Relaxed structures: SrRh2P2

In SrRh2P2, one P atom in 10 was replaced by S or As. All runs used one cell of 25 atoms, in which the atoms and the lattice relaxed.

SrRh2P2 (I4/mmm), relaxed in r2SCAN:
{"group": "I4/mmm", "cell": {"a": 3.927, "c": 11.96}, "sites": [["P", "4e", 0, 0, 0.3574], ["Rh", "4d", 0, 0.5, 0.25], ["Sr", "2a", 0, 0, 0]]}

S substituting for P in SrRh2P2 (I4/mmm), 1 in 10, relaxed in r2SCAN:
{"group": "I4", "cell": {"a": 8.813, "c": 12.107}, "sites": [["P", "2a", 0, 0, 0.2547], ["P", "8c", 0.1015, 0.303, 0.7421], ["P", "8c", 0.1097, 0.3052, 0.4512], ["Rh", "4b", 0, 0.5, 0.3483], ["Rh", "8c", 0.0958, 0.7976, 0.3546], ["Rh", "8c", 0.1023, 0.7967, 0.834], ["S", "2a", 0, 0, 0.0279], ["Sr", "2a", 0, 0, 0.596], ["Sr", "8c", 0.0992, 0.3007, 0.0993]]}

S substituting for P in SrRh2P2 (I4/mmm), 1 in 10, relaxed in PBEsol:
{"group": "I4", "cell": {"a": 8.752, "c": 11.686}, "sites": [["P", "2a", 0, 0, 0.2445], ["P", "8c", 0.1008, 0.3021, 0.7398], ["P", "8c", 0.1056, 0.3026, 0.4569], ["Rh", "4b", 0, 0.5, 0.3497], ["Rh", "8c", 0.0973, 0.7984, 0.3527], ["Rh", "8c", 0.1007, 0.7997, 0.8413], ["S", "2a", 0, 0, 0.996], ["Sr", "2a", 0, 0, 0.5981], ["Sr", "8c", 0.0998, 0.2988, 0.0997]]}

As substituting for P in SrRh2P2 (I4/mmm), 1 in 10, relaxed in r2SCAN:
{"group": "I4", "cell": {"a": 8.807, "c": 11.979}, "sites": [["As", "2a", 0, 0, 0.9729], ["P", "2a", 0, 0, 0.2417], ["P", "8c", 0.1002, 0.3006, 0.7433], ["P", "8c", 0.1011, 0.3, 0.4556], ["Rh", "4b", 0, 0.5, 0.3501], ["Rh", "8c", 0.099, 0.8002, 0.3497], ["Rh", "8c", 0.101, 0.7987, 0.8466], ["Sr", "2a", 0, 0, 0.5992], ["Sr", "8c", 0.1023, 0.3048, 0.1012]]}

As substituting for P in SrRh2P2 (I4/mmm), 1 in 10, relaxed in PBEsol:
{"group": "I4", "cell": {"a": 8.755, "c": 11.722}, "sites": [["As", "2a", 0, 0, 0.976], ["P", "2a", 0, 0, 0.2383], ["P", "8c", 0.1002, 0.3006, 0.7406], ["P", "8c", 0.1011, 0.2998, 0.4583], ["Rh", "4b", 0, 0.5, 0.3502], ["Rh", "8c", 0.099, 0.8002, 0.3495], ["Rh", "8c", 0.1009, 0.7989, 0.8469], ["Sr", "2a", 0, 0, 0.5992], ["Sr", "8c", 0.1026, 0.3054, 0.1012]]}
